Hexagonal Pd4In from first principles

This crystal was modelled from Ag4In (P-6m2; itself made from Ag by substitution) by replacing Ag by Cu, then replacing Cu by Pd.

Method
The geometry is from PBEsol (420 eV cutoff) under symmetry constraints. Single-point runs followed with r2SCAN. Values from the machine-learned potential PET-OMat-S follow a separate relaxation.

Computing times, on virtual CPUs of a shared Intel Xeon (Granite Rapids) server
Method | k-points | One run
PBEsol | 13×13×2 | 1.8 min on 2 CPUs
r2SCAN | 13×13×2 | 1.7 min on 1 CPU
PET-OMat-S | n/a | under 1 s on 1 CPU
One run is the wall time to compute the 10-atom cell from scratch, at fixed geometry with those k-points, plus any analysis of its bands, orbitals and charges, which differs between methods.

The density of states is a broadened average over interpolated bands, and can be 20% or more from the value at the Fermi level itself.

Structure
The crystal is hexagonal (P-6m2). Its primitive cell in POSCAR format:
Pd4In
1.0
-1.4604 2.5294 0
-1.4604 -2.5294 0
0 0 21.4184
Pd In
8 2
Direct
0.3333 0.6667 0.5971
0.6667 0.3333 0.6952
0.3333 0.6667 0.7969
0.3333 0.6667 0
0.3333 0.6667 0.2031
0.6667 0.3333 0.3048
0.3333 0.6667 0.4029
0.6667 0.3333 0.5
0.6667 0.3333 0.8971
0.6667 0.3333 0.1029

Properties
Formation energy (eV/atom): PBEsol gives −0.062, PET-OMat-S gives −0.075
Volume per atom (Å³): PBEsol gives 15.82, PET-OMat-S gives 16.67
Bulk modulus (GPa): PET-OMat-S gives 127
Density of states at E_F (states/eV per atom): PBEsol gives 1.22, r2SCAN gives 1.07

It has no band gap in PBEsol, and the states at the Fermi level are mainly Pd d.

Stability
At 0 K, PET-OMat-S finds no imaginary vibration in a supercell of 40 atoms.